Relaxed structures: Si7C

One point defect at a time was put into Si7C: Si vacancy (next to 1 C); Si-on-C antisite; H interstitial. The perfect cell has 32 atoms. Its lattice was held, and the atoms relaxed.

A neutral H interstitial in Si7C (P-43m), 32-atom cell, relaxed in PBE (VASP):
{"group": "R3m", "cell": {"a": 14.691, "c": 8.996}, "sites": [["C", "3a", 0, 0, 0.2156], ["C", "9b", 0.0089, 0.5045, 0.2528], ["H", "3a", 0, 0, 0.3392], ["Si", "3a", 0, 0, 0.6704], ["Si", "9b", 0.0049, 0.5024, 0.4734], ["Si", "9b", 0.075, 0.1501, 0.1557], ["Si", "9b", 0.0796, 0.1592, 0.8989], ["Si", "9b", 0.1722, 0.0861, 0.5911], ["Si", "9b", 0.1992, 0.0996, 0.8438], ["Si", "18c", 0.0014, 0.2508, 0.2409], ["Si", "18c", 0.0173, 0.2551, 0.5021]]}
